Relaxed structures: TiSn3S6Se2

One point defect at a time was put into TiSn3S6Se2: S-on-Se antisite (next to 3 Sn); Sn vacancy (next to 5 S and 1 Se); S-on-Sn antisite (next to 5 S and 1 Se). The perfect cell has 24 atoms. Its lattice was held, and the atoms relaxed.

TiSn3S6Se2 (Cm), relaxed in PBE (VASP):
{"group": "Cm", "cell": {"a": 12.64, "b": 7.635, "c": 7.315, "beta": 123.4}, "sites": [["S", "2a", 0.1198, 0.5, 0.8597], ["S", "2a", 0.1211, 0.5, 0.3726], ["S", "4b", 0.3708, 0.2299, 0.8612], ["S", "4b", 0.3773, 0.2298, 0.3953], ["Se", "2a", 0.1172, 0, 0.8775], ["Se", "2a", 0.135, 0, 0.3651], ["Sn", "2a", 0.3738, 0, 0.1317], ["Sn", "4b", 0.1205, 0.2476, 0.6105], ["Ti", "2a", 0.3959, 0, 0.6597]]}

A neutral S-on-Se antisite (next to 3 Sn) in TiSn3S6Se2 (Cm), 24-atom cell, relaxed in PBE (VASP):
24
Lattice="6.523 -3.8175 0.0252 6.523 3.8175 0.0252 -2.1268 -3.8175 11.8253" pbc="T T T"
Ti 4.608 0 0.777
S 3.371 -1.754 2.129
S 9.894 -2.064 2.155
S 6.52 -3.818 2.292
S 6.449 0 2.266
Sn 2.203 0 3.641
Sn 5.377 -1.939 3.737
Sn 5.377 1.939 3.737
S 4.344 0 5.142
S 7.553 -2.06 5.232
S 1.03 -1.757 5.206
Se 4.37 -3.818 5.357
Ti 6.798 -3.818 6.722
Se 2.179 -3.818 8.038
S 5.564 -5.572 8.058
S 5.564 -2.064 8.058
S 8.635 -3.818 8.199
Sn 4.407 -3.818 9.574
Sn 1.032 -1.932 9.653
Sn 7.555 -1.885 9.678
S 3.227 -5.58 11.134
S 6.533 -3.818 11.085
S 3.227 -2.056 11.134
Se 0.039 -3.818 11.28

A neutral Sn vacancy (next to 5 S and 1 Se) in TiSn3S6Se2 (Cm), 24-atom cell, relaxed in PBE (VASP):
23
Lattice="6.523 -3.8175 0.0252 6.523 3.8175 0.0252 -2.1268 -3.8175 11.8253" pbc="T T T"
Ti 4.779 0 0.707
Se 5.774 -3.818 1.949
S 6.636 0 2.102
S 3.3 -1.031 2.387
S 3.3 1.031 2.387
Sn 5.494 -1.885 3.729
Sn 5.494 1.885 3.729
S 7.694 -2.787 5.125
S 1.171 -1.03 5.1
Se 4.212 -3.818 5.314
S 5.389 0 5.356
Ti 6.25 -3.818 6.811
Se 2.179 -3.818 8.02
S 5.473 -5.668 8.087
S 5.473 -1.967 8.087
S 8.456 -3.818 8.196
Sn 4.36 -3.818 9.598
Sn 1.056 -1.89 9.642
Sn 7.579 -1.928 9.667
S 3.24 -5.658 11.139
S 6.447 -3.818 11.102
S 3.24 -1.977 11.139
Se 0.128 -3.818 11.233

A neutral S-on-Sn antisite (next to 5 S and 1 Se) in TiSn3S6Se2 (Cm), 24-atom cell, relaxed in PBE (VASP):
24
Lattice="6.523 -3.8175 0.0252 6.523 3.8175 0.0252 -2.1268 -3.8175 11.8253" pbc="T T T"
Ti 4.633 0 0.686
Se 6.378 -3.818 2.028
S 9.845 -2.222 2.279
S 3.322 -1.596 2.253
S 6.432 0 2.284
S 2.71 0 3.497
Sn 5.627 -2.001 3.781
Sn 5.627 2.001 3.781
S 4.25 0 5.026
Se 4.363 -3.818 5.299
S 7.551 -2.012 5.383
S 1.028 -1.806 5.358
Ti 6.756 -3.818 6.648
Se 2.134 -3.818 8.041
S 5.458 -5.567 8.086
S 5.458 -2.069 8.086
S 8.578 -3.818 8.215
Sn 4.362 -3.818 9.582
Sn 0.95 -1.914 9.607
Sn 7.473 -1.903 9.632
S 6.506 -3.818 11.109
S 3.184 -5.61 11.179
S 3.184 -2.025 11.179
Se 0.05 -3.818 11.264
